Relaxed structures: PrNi2

One point defect at a time was put into PrNi2: Ni vacancy; Pr vacancy. The perfect cell has 24 atoms. Its lattice was held, and the atoms relaxed.

PrNi2 (Fd-3m), spin-polarized, relaxed in PBEsol (VASP):
{"group": "Fd-3m", "origin": 2, "cell": {"a": 7.051}, "sites": [["Ni", "16d", 0, 0, 0.5], ["Pr", "8a", 0.125, 0.125, 0.125]]}
